Relaxed structures: AgCuIn2Te4

Hydrostatic pressure was applied to AgCuIn2Te4. The atoms and the lattice relaxed at each pressure.

AgCuIn2Te4 (I-4), relaxed in HSE06 (our DFT code):
{"group": "I-4", "cell": {"a": 6.376, "c": 12.73}, "sites": [["Ag", "2a", 0, 0, 0], ["Cu", "2d", 0, 0.5, 0.75], ["In", "2b", 0, 0, 0.5], ["In", "2c", 0, 0.5, 0.25], ["Te", "8g", 0.2357, 0.2624, 0.8696]]}

AgCuIn2Te4 (I-4), relaxed in PBEsol+D3 (GPAW):
{"group": "I-4", "cell": {"a": 6.204, "c": 12.498}, "sites": [["Ag", "2a", 0, 0, 0], ["Cu", "2d", 0, 0.5, 0.75], ["In", "2b", 0, 0, 0.5], ["In", "2c", 0, 0.5, 0.25], ["Te", "8g", 0.2273, 0.2624, 0.8698]]}

AgCuIn2Te4 (I-4), relaxed in OFR2 (VASP):
{"group": "I-4", "cell": {"a": 6.296, "c": 12.626}, "sites": [["Ag", "2a", 0, 0, 0], ["Cu", "2d", 0, 0.5, 0.75], ["In", "2b", 0, 0, 0.5], ["In", "2c", 0, 0.5, 0.25], ["Te", "8g", 0.2288, 0.2634, 0.8693]]}

AgCuIn2Te4 (I-4), relaxed in r2SCAN+SOC (our DFT code):
{"group": "I-4", "cell": {"a": 6.357, "c": 12.738}, "sites": [["Ag", "2a", 0, 0, 0], ["Cu", "2d", 0, 0.5, 0.75], ["In", "2b", 0, 0, 0.5], ["In", "2c", 0, 0.5, 0.25], ["Te", "8g", 0.231, 0.2638, 0.8691]]}

AgCuIn2Te4 (I-4), relaxed in PBE0 (our DFT code):
{"group": "I-4", "cell": {"a": 6.371, "c": 12.716}, "sites": [["Ag", "2a", 0, 0, 0], ["Cu", "2d", 0, 0.5, 0.75], ["In", "2b", 0, 0, 0.5], ["In", "2c", 0, 0.5, 0.25], ["Te", "8g", 0.236, 0.2623, 0.8696]]}

AgCuIn2Te4 (I-4), at 1 GPa, relaxed in HSE06 (our DFT code):
{"group": "I-4", "cell": {"a": 6.328, "c": 12.641}, "sites": [["Ag", "2a", 0, 0, 0], ["Cu", "2d", 0, 0.5, 0.75], ["In", "2b", 0, 0, 0.5], ["In", "2c", 0, 0.5, 0.25], ["Te", "8g", 0.2346, 0.2624, 0.8696]]}

AgCuIn2Te4 (I-4), at 1 GPa, relaxed in PBEsol (our DFT code):
{"group": "I-4", "cell": {"a": 6.247, "c": 12.551}, "sites": [["Ag", "2a", 0, 0, 0], ["Cu", "2d", 0, 0.5, 0.75], ["In", "2b", 0, 0, 0.5], ["In", "2c", 0, 0.5, 0.25], ["Te", "8g", 0.2265, 0.2631, 0.8694]]}

AgCuIn2Te4 (I-4), at 1 GPa, relaxed in r2SCAN (our DFT code):
{"group": "I-4", "cell": {"a": 6.31, "c": 12.648}, "sites": [["Ag", "2a", 0, 0, 0], ["Cu", "2d", 0, 0.5, 0.75], ["In", "2b", 0, 0, 0.5], ["In", "2c", 0, 0.5, 0.25], ["Te", "8g", 0.2305, 0.2637, 0.8691]]}

AgCuIn2Te4 (I-4), at 1 GPa, relaxed in OFR2 (VASP):
{"group": "I-4", "cell": {"a": 6.254, "c": 12.548}, "sites": [["Ag", "2a", 0, 0, 0], ["Cu", "2d", 0, 0.5, 0.75], ["In", "2b", 0, 0, 0.5], ["In", "2c", 0, 0.5, 0.25], ["Te", "8g", 0.2283, 0.2634, 0.8693]]}

AgCuIn2Te4 (I-4), at 1 GPa, relaxed in r2SCAN+SOC (our DFT code):
{"group": "I-4", "cell": {"a": 6.311, "c": 12.651}, "sites": [["Ag", "2a", 0, 0, 0], ["Cu", "2d", 0, 0.5, 0.75], ["In", "2b", 0, 0, 0.5], ["In", "2c", 0, 0.5, 0.25], ["Te", "8g", 0.2304, 0.2637, 0.8692]]}

AgCuIn2Te4 (I-4), at 2 GPa, relaxed in HSE06 (our DFT code):
{"group": "I-4", "cell": {"a": 6.285, "c": 12.563}, "sites": [["Ag", "2a", 0, 0, 0], ["Cu", "2d", 0, 0.5, 0.75], ["In", "2b", 0, 0, 0.5], ["In", "2c", 0, 0.5, 0.25], ["Te", "8g", 0.2337, 0.2625, 0.8696]]}

AgCuIn2Te4 (I-4), at 2 GPa, relaxed in PBEsol (our DFT code):
{"group": "I-4", "cell": {"a": 6.209, "c": 12.476}, "sites": [["Ag", "2a", 0, 0, 0], ["Cu", "2d", 0, 0.5, 0.75], ["In", "2b", 0, 0, 0.5], ["In", "2c", 0, 0.5, 0.25], ["Te", "8g", 0.2262, 0.2631, 0.8694]]}

AgCuIn2Te4 (I-4), at 2 GPa, relaxed in r2SCAN (our DFT code):
{"group": "I-4", "cell": {"a": 6.27, "c": 12.57}, "sites": [["Ag", "2a", 0, 0, 0], ["Cu", "2d", 0, 0.5, 0.75], ["In", "2b", 0, 0, 0.5], ["In", "2c", 0, 0.5, 0.25], ["Te", "8g", 0.23, 0.2637, 0.8691]]}

AgCuIn2Te4 (I-4), at 2 GPa, relaxed in OFR2 (VASP):
{"group": "I-4", "cell": {"a": 6.215, "c": 12.475}, "sites": [["Ag", "2a", 0, 0, 0], ["Cu", "2d", 0, 0.5, 0.75], ["In", "2b", 0, 0, 0.5], ["In", "2c", 0, 0.5, 0.25], ["Te", "8g", 0.2279, 0.2633, 0.8693]]}

AgCuIn2Te4 (I-4), at 2 GPa, relaxed in r2SCAN+SOC (our DFT code):
{"group": "I-4", "cell": {"a": 6.271, "c": 12.573}, "sites": [["Ag", "2a", 0, 0, 0], ["Cu", "2d", 0, 0.5, 0.75], ["In", "2b", 0, 0, 0.5], ["In", "2c", 0, 0.5, 0.25], ["Te", "8g", 0.2298, 0.2637, 0.8692]]}

AgCuIn2Te4 (I-4), at 3 GPa, relaxed in HSE06 (our DFT code):
{"group": "I-4", "cell": {"a": 6.246, "c": 12.491}, "sites": [["Ag", "2a", 0, 0, 0], ["Cu", "2d", 0, 0.5, 0.75], ["In", "2b", 0, 0, 0.5], ["In", "2c", 0, 0.5, 0.25], ["Te", "8g", 0.233, 0.2625, 0.8696]]}

AgCuIn2Te4 (I-4), at 3 GPa, relaxed in PBEsol (our DFT code):
{"group": "I-4", "cell": {"a": 6.175, "c": 12.408}, "sites": [["Ag", "2a", 0, 0, 0], ["Cu", "2d", 0, 0.5, 0.75], ["In", "2b", 0, 0, 0.5], ["In", "2c", 0, 0.5, 0.25], ["Te", "8g", 0.2259, 0.2631, 0.8694]]}

AgCuIn2Te4 (I-4), at 3 GPa, relaxed in r2SCAN (our DFT code):
{"group": "I-4", "cell": {"a": 6.233, "c": 12.5}, "sites": [["Ag", "2a", 0, 0, 0], ["Cu", "2d", 0, 0.5, 0.75], ["In", "2b", 0, 0, 0.5], ["In", "2c", 0, 0.5, 0.25], ["Te", "8g", 0.2295, 0.2637, 0.8692]]}

AgCuIn2Te4 (I-4), at 3 GPa, relaxed in OFR2 (VASP):
{"group": "I-4", "cell": {"a": 6.18, "c": 12.407}, "sites": [["Ag", "2a", 0, 0, 0], ["Cu", "2d", 0, 0.5, 0.75], ["In", "2b", 0, 0, 0.5], ["In", "2c", 0, 0.5, 0.25], ["Te", "8g", 0.2276, 0.2633, 0.8693]]}

AgCuIn2Te4 (I-4), at 3 GPa, relaxed in r2SCAN+SOC (our DFT code):
{"group": "I-4", "cell": {"a": 6.233, "c": 12.502}, "sites": [["Ag", "2a", 0, 0, 0], ["Cu", "2d", 0, 0.5, 0.75], ["In", "2b", 0, 0, 0.5], ["In", "2c", 0, 0.5, 0.25], ["Te", "8g", 0.2294, 0.2636, 0.8692]]}

AgCuIn2Te4 (I-4), at 4 GPa, relaxed in HSE06 (our DFT code):
{"group": "I-4", "cell": {"a": 6.21, "c": 12.427}, "sites": [["Ag", "2a", 0, 0, 0], ["Cu", "2d", 0, 0.5, 0.75], ["In", "2b", 0, 0, 0.5], ["In", "2c", 0, 0.5, 0.25], ["Te", "8g", 0.2323, 0.2626, 0.8695]]}

AgCuIn2Te4 (I-4), at 4 GPa, relaxed in PBEsol (our DFT code):
{"group": "I-4", "cell": {"a": 6.143, "c": 12.343}, "sites": [["Ag", "2a", 0, 0, 0], ["Cu", "2d", 0, 0.5, 0.75], ["In", "2b", 0, 0, 0.5], ["In", "2c", 0, 0.5, 0.25], ["Te", "8g", 0.2258, 0.2631, 0.8694]]}

AgCuIn2Te4 (I-4), at 4 GPa, relaxed in r2SCAN (our DFT code):
{"group": "I-4", "cell": {"a": 6.199, "c": 12.436}, "sites": [["Ag", "2a", 0, 0, 0], ["Cu", "2d", 0, 0.5, 0.75], ["In", "2b", 0, 0, 0.5], ["In", "2c", 0, 0.5, 0.25], ["Te", "8g", 0.2291, 0.2636, 0.8692]]}

AgCuIn2Te4 (I-4), at 4 GPa, relaxed in PBEsol+D3 (GPAW):
{"group": "I-4", "cell": {"a": 6.07, "c": 12.25}, "sites": [["Ag", "2a", 0, 0, 0], ["Cu", "2d", 0, 0.5, 0.75], ["In", "2b", 0, 0, 0.5], ["In", "2c", 0, 0.5, 0.25], ["Te", "8g", 0.2262, 0.2625, 0.8697]]}

AgCuIn2Te4 (I-4), at 4 GPa, relaxed in OFR2 (VASP):
{"group": "I-4", "cell": {"a": 6.147, "c": 12.344}, "sites": [["Ag", "2a", 0, 0, 0], ["Cu", "2d", 0, 0.5, 0.75], ["In", "2b", 0, 0, 0.5], ["In", "2c", 0, 0.5, 0.25], ["Te", "8g", 0.2273, 0.2633, 0.8693]]}

AgCuIn2Te4 (I-4), at 4 GPa, relaxed in r2SCAN+SOC (our DFT code):
{"group": "I-4", "cell": {"a": 6.2, "c": 12.435}, "sites": [["Ag", "2a", 0, 0, 0], ["Cu", "2d", 0, 0.5, 0.75], ["In", "2b", 0, 0, 0.5], ["In", "2c", 0, 0.5, 0.25], ["Te", "8g", 0.229, 0.2636, 0.8692]]}

AgCuIn2Te4 (I-4), at 4 GPa, relaxed in PBE0 (our DFT code):
{"group": "I-4", "cell": {"a": 6.208, "c": 12.418}, "sites": [["Ag", "2a", 0, 0, 0], ["Cu", "2d", 0, 0.5, 0.75], ["In", "2b", 0, 0, 0.5], ["In", "2c", 0, 0.5, 0.25], ["Te", "8g", 0.2326, 0.2626, 0.8695]]}
